Relaxed structures: Ni2GeSi

Biaxial strain was applied to Ni2GeSi in the (001) plane. Positive strain is tensile. Indices refer to the conventional cell of the ordered crystal (P21/m). The atoms and the rest of the lattice relaxed, so that the only stress is the imposed one.

Ni2GeSi (P21/m), -2.4% biaxial strain in the (001) plane, relaxed in PBEsol (VASP):
{"group": "P2_1/m", "cell": {"a": 5.103, "b": 3.29, "c": 5.818, "beta": 90.16}, "sites": [["Ge", "2e", 0.3128, 0.25, 0.0846], ["Ni", "2e", 0.0022, 0.75, 0.2022], ["Ni", "2e", 0.4885, 0.25, 0.6801], ["Si", "2e", 0.1832, 0.75, 0.5765]]}

Ni2GeSi (P21/m), -1.2% biaxial strain in the (001) plane, relaxed in PBEsol (VASP):
{"group": "P2_1/m", "cell": {"a": 5.166, "b": 3.33, "c": 5.738, "beta": 90.03}, "sites": [["Ge", "2e", 0.3133, 0.25, 0.0875], ["Ni", "2e", 0.0024, 0.75, 0.2003], ["Ni", "2e", 0.4877, 0.25, 0.6793], ["Si", "2e", 0.1828, 0.75, 0.5786]]}

Ni2GeSi (P21/m), +1.2% biaxial strain in the (001) plane, relaxed in PBEsol (VASP):
{"group": "P2_1/m", "cell": {"a": 5.291, "b": 3.411, "c": 5.594, "beta": 90.21}, "sites": [["Ge", "2e", 0.3135, 0.75, 0.9069], ["Ni", "2e", 0.0022, 0.25, 0.8025], ["Ni", "2e", 0.4867, 0.75, 0.3219], ["Si", "2e", 0.1828, 0.25, 0.4172]]}

Ni2GeSi (P21/m), +2.4% biaxial strain in the (001) plane, relaxed in PBEsol (VASP):
{"group": "P2_1/m", "cell": {"a": 5.354, "b": 3.452, "c": 5.515, "beta": 90.34}, "sites": [["Ge", "2e", 0.3132, 0.75, 0.9034], ["Ni", "2e", 0.002, 0.25, 0.8037], ["Ni", "2e", 0.4861, 0.75, 0.3224], ["Si", "2e", 0.1827, 0.25, 0.4148]]}

Ni2GeSi (P21/m), +2.4% biaxial strain in the (001) plane, other dimensions held, relaxed in PBEsol (VASP):
{"group": "P2_1/m", "cell": {"a": 5.354, "b": 3.452, "c": 5.664, "beta": 90.1}, "sites": [["Ge", "2e", 0.3115, 0.75, 0.9074], ["Ni", "2e", 0.0006, 0.25, 0.7998], ["Ni", "2e", 0.4884, 0.75, 0.3209], ["Si", "2e", 0.1849, 0.25, 0.4176]]}
